Relaxed structures: RbAgSe3

In RbAgSe3, one Se atom in 18 (4-fold site) was replaced by S, Cl or Sb. All runs used one cell of 30 atoms, in which the atoms and the lattice relaxed.

RbAgSe3 (C2/c), relaxed in r2SCAN (our DFT code):
{"group": "C2/c", "cell": {"a": 6.597, "b": 12.24, "c": 7.857, "beta": 105.73}, "sites": [["Ag", "4e", 0, 0.4537, 0.75], ["Rb", "4e", 0, 0.1637, 0.75], ["Se", "4e", 0, 0.1915, 0.25], ["Se", "8f", 0.2405, 0.424, 0.5575]]}

RbAgSe3 (C2/c), relaxed in PBEsol (our DFT code):
{"group": "C2/c", "cell": {"a": 6.454, "b": 12.077, "c": 7.686, "beta": 107.99}, "sites": [["Ag", "4e", 0, 0.4492, 0.75], ["Rb", "4e", 0, 0.1564, 0.75], ["Se", "4e", 0, 0.2033, 0.25], ["Se", "8f", 0.2279, 0.4172, 0.5478]]}

RbAgSe3 (C2/c), relaxed in vdW-DF3-opt2 (Quantum ESPRESSO):
{"group": "C2/c", "cell": {"a": 6.527, "b": 12.132, "c": 7.703, "beta": 107.33}, "sites": [["Ag", "4e", 0, 0.4451, 0.75], ["Rb", "4e", 0, 0.1573, 0.75], ["Se", "4e", 0, 0.2048, 0.25], ["Se", "8f", 0.2338, 0.4181, 0.5488]]}

S substituting for Se (4-fold site) in RbAgSe3 (C2/c), 1 in 18, relaxed in r2SCAN (our DFT code):
30
Lattice="-1.045 -6.1333 -7.5731 -1.045 6.1333 -7.5731 9.8381 6.1333 0.099" pbc="T T T"
Se 5.933 5.209 -14.641
Rb 3.824 2.012 -13.203
Se -1.372 -0.958 -11.782
Se 1.489 0.907 -10.877
Se 4.816 7.053 -10.894
Rb -0.492 4.126 -9.492
Ag 2.818 6.696 -9.451
Se -0.465 -3.783 -9.449
Rb 2.798 -2.007 -9.392
Ag -0.511 0.563 -9.432
Ag 6.072 0.587 -9.392
Se 2.771 2.351 -9.434
Rb 6.072 4.12 -9.392
Se 6.072 8.465 -9.392
Se 4.066 0.956 -7.955
Se 7.329 7.053 -7.89
Se 0.435 -0.952 -7.051
Se 3.678 5.175 -7.101
S 1.676 -2.241 -5.655
Ag 4.954 -0.57 -5.652
Rb 1.676 2.036 -5.655
Ag 1.676 5.559 -5.655
Rb 8.321 2.012 -5.582
Se 4.964 3.772 -5.624
Ag 8.236 5.563 -5.559
Se 8.225 9.906 -5.588
Se 2.916 -0.952 -4.259
Se 6.212 5.209 -4.143
Se 9.124 7.089 -3.256
Se 1.862 0.907 -0.433

S substituting for Se (4-fold site) in RbAgSe3 (C2/c), 1 in 18, relaxed in PBEsol (our DFT code):
30
Lattice="-0.8835 -6.0452 -7.3236 -0.8835 6.0452 -7.3236 9.6224 6.0452 -0.0844" pbc="T T T"
Se 6.029 5.047 -14.385
Se -1.072 -1.015 -11.332
Se 4.863 7.029 -10.726
Se 1.597 0.954 -10.625
Se -0.276 -3.602 -9.161
Ag 6.112 0.625 -9.218
Se 2.878 2.443 -9.191
Rb -0.303 4.143 -9.216
Rb 6.112 4.142 -9.218
Ag 2.943 6.638 -9.221
Se 6.112 8.485 -9.218
Rb 2.905 -1.902 -9.135
Ag -0.34 0.593 -9.13
Se 4.185 1.018 -7.715
Se 7.362 7.029 -7.709
Se 3.674 5.03 -7.02
Se 0.486 -0.996 -6.9
Ag 4.974 -0.609 -5.575
Rb 8.25 1.902 -5.575
Se 8.15 9.621 -5.564
S 1.743 -2.307 -5.514
Rb 1.743 1.94 -5.514
Se 4.958 3.576 -5.548
Ag 1.743 5.443 -5.514
Ag 8.135 5.437 -5.537
Rb 4.859 7.947 -5.537
Se 3 -0.996 -4.128
Se 6.196 5.047 -4.05
Se 8.924 7.063 -3.397
Se 1.889 0.954 -0.403

Cl substituting for Se (4-fold site) in RbAgSe3 (C2/c), 1 in 18, relaxed in r2SCAN (our DFT code):
30
Lattice="-1.0675 -6.1653 -7.5091 -1.0675 6.1653 -7.5091 10.0403 6.1653 0.108" pbc="T T T"
Se 6.251 5.324 -14.503
Rb 3.79 2.033 -13.155
Se -1.327 -0.986 -11.636
Se 2.549 4.875 -11.389
Se 1.489 0.939 -10.748
Se 4.936 7.375 -10.718
Ag 2.833 6.669 -9.479
Se -0.574 -3.957 -9.423
Rb -0.287 4.135 -9.43
Rb 2.639 -2.03 -9.288
Ag 6.196 0.466 -9.305
Se 2.926 2.208 -9.296
Rb 6.196 4.252 -9.305
Se 6.196 8.832 -9.305
Ag -0.482 0.504 -9.24
Se 7.455 7.375 -7.893
Se 4.202 0.741 -7.837
Se -0.198 -1.29 -7.33
Se 3.679 5.179 -7.083
Cl 1.709 -1.516 -5.605
Rb 1.709 1.723 -5.605
Se 4.949 3.822 -5.554
Ag 1.709 5.564 -5.605
Ag 8.128 5.609 -5.592
Ag 5.331 -0.556 -5.51
Rb 8.602 2.033 -5.455
Se 8.51 9.987 -5.547
Se 6.141 5.324 -4.108
Se 9.257 6.906 -3.264
Se 1.93 0.939 -0.462

Cl substituting for Se (4-fold site) in RbAgSe3 (C2/c), 1 in 18, relaxed in PBEsol (our DFT code):
30
Lattice="-0.8874 -6.0834 -7.1582 -0.8874 6.0834 -7.1582 9.8526 6.0834 -0.1113" pbc="T T T"
Se 6.476 5.225 -14.051
Se -0.936 -1.212 -11
Se 2.866 4.669 -10.926
Se 1.573 1.006 -10.394
Ag 3.01 6.55 -9.133
Se -0.386 -3.802 -8.952
Ag 6.28 0.554 -9.031
Se 3.094 2.282 -8.999
Rb -0.043 4.158 -9.011
Rb 6.28 4.317 -9.031
Se 6.28 9.029 -9.031
Rb 2.75 -1.925 -8.94
Ag -0.302 0.467 -8.818
Se 7.552 7.459 -7.661
Se 4.371 0.802 -7.487
Se -0.158 -1.414 -7.025
Se 3.644 4.871 -6.952
Rb 4.783 7.983 -5.675
Ag 7.987 5.537 -5.585
Se 8.477 9.638 -5.527
Cl 1.798 -1.509 -5.396
Rb 1.798 1.714 -5.396
Se 4.97 3.554 -5.377
Ag 1.798 5.451 -5.396
Ag 5.461 -0.546 -5.319
Rb 8.665 1.9 -5.229
Se 6.084 5.225 -4.012
Se 9.077 6.885 -3.417
Se 5.896 1.376 -3.243
Se 2.022 1.006 -0.398

Cl substituting for Se (4-fold site) in RbAgSe3 (C2/c), 1 in 18, relaxed in vdW-DF3-opt2 (Quantum ESPRESSO):
30
Lattice="-0.9417 -6.11 -7.2179 -0.9417 6.11 -7.2179 9.9243 6.11 -0.0479" pbc="T T T"
Se 6.515 5.286 -14.106
Se -1.056 -1.214 -11.075
Se 2.807 4.723 -10.974
Se 1.541 0.997 -10.46
Ag 2.991 6.689 -9.193
Se -0.424 -3.815 -9.055
Ag 6.266 0.599 -9.058
Rb -0.087 4.187 -9.103
Rb 6.266 4.287 -9.058
Se 6.266 9.092 -9.058
Rb 2.694 -1.923 -8.966
Se 3.032 2.295 -9.014
Ag -0.383 0.579 -8.875
Se 7.485 7.492 -7.652
Se 4.326 0.788 -7.506
Se -0.2 -1.387 -7.095
Se 3.664 4.896 -6.993
Rb 4.673 8.048 -5.738
Ag 7.98 5.482 -5.551
Se 8.497 9.663 -5.5
Cl 1.775 -1.579 -5.425
Rb 1.775 1.674 -5.425
Se 4.977 3.553 -5.399
Ag 1.775 5.364 -5.425
Ag 5.493 -0.628 -5.347
Rb 8.801 1.938 -5.161
Se 6.017 5.286 -4.011
Se 9.147 6.898 -3.393
Se 5.989 1.382 -3.247
Se 2.008 0.997 -0.391

Sb substituting for Se (4-fold site) in RbAgSe3 (C2/c), 1 in 18, spin-polarized, relaxed in r2SCAN (our DFT code):
30
Lattice="-1.1118 -6.1024 -7.6308 -1.1118 6.1024 -7.6308 9.9855 6.1024 0.1725" pbc="T T T"
Se 5.842 5.134 -14.637
Se -1.481 -0.856 -11.904
Se 1.567 1 -10.997
Se 4.724 7.058 -10.789
Ag -0.453 0.557 -9.589
Se -0.625 -3.761 -9.536
Se 2.838 2.341 -9.455
Ag 6.099 0.513 -9.409
Rb 6.099 4.129 -9.409
Ag 2.666 6.659 -9.402
Se 6.099 8.462 -9.409
Rb -0.546 4.095 -9.346
Se 4.067 0.867 -7.996
Se 7.474 7.058 -8.029
Se 0.385 -0.884 -7.25
Se 3.695 5.247 -7.087
Sb 1.663 -2.493 -5.68
Rb 1.663 1.969 -5.68
Ag 1.663 5.563 -5.68
Ag 4.947 -0.576 -5.56
Rb 8.111 1.957 -5.565
Se 4.979 3.797 -5.641
Ag 8.364 5.527 -5.628
Rb 5.2 8.06 -5.622
Se 8.332 9.9 -5.547
Se 6.357 5.134 -4.181
Se 2.94 -0.884 -4.109
Se 9.244 6.97 -3.191
Rb 3.871 4.095 -2.014
Se 1.758 1 -0.363

Sb substituting for Se (4-fold site) in RbAgSe3 (C2/c), 1 in 18, spin-polarized, relaxed in PBEsol (our DFT code):
30
Lattice="-0.9169 -6.0454 -7.2999 -0.9169 6.0454 -7.2999 9.7847 6.0454 -0.0607" pbc="T T T"
Se 5.982 5.018 -14.262
Se -1.115 -0.939 -11.319
Se 1.737 1.062 -10.666
Se 4.793 7.093 -10.539
Ag -0.191 0.608 -9.169
Ag 6.192 0.585 -9.17
Se 3.001 2.494 -9.153
Rb 6.192 4.208 -9.17
Se 6.192 8.527 -9.17
Se -0.401 -3.552 -9.127
Ag 2.791 6.653 -9.111
Rb -0.352 4.159 -8.993
Se 7.591 7.093 -7.802
Se 4.239 0.983 -7.686
Se 0.464 -1.019 -7.057
Se 3.715 5.107 -6.961
Ag 8.341 5.424 -5.591
Sb 1.759 -2.7 -5.49
Ag 4.961 -0.621 -5.45
Rb 1.759 1.813 -5.49
Rb 8.066 1.85 -5.534
Se 5.005 3.631 -5.509
Ag 1.759 5.429 -5.49
Rb 5.236 7.895 -5.507
Se 8.297 9.676 -5.532
Se 6.403 5.018 -4.079
Se 3.053 -1.019 -3.923
Se 9.063 7.029 -3.355
Rb 3.869 4.159 -1.987
Se 1.78 1.062 -0.314
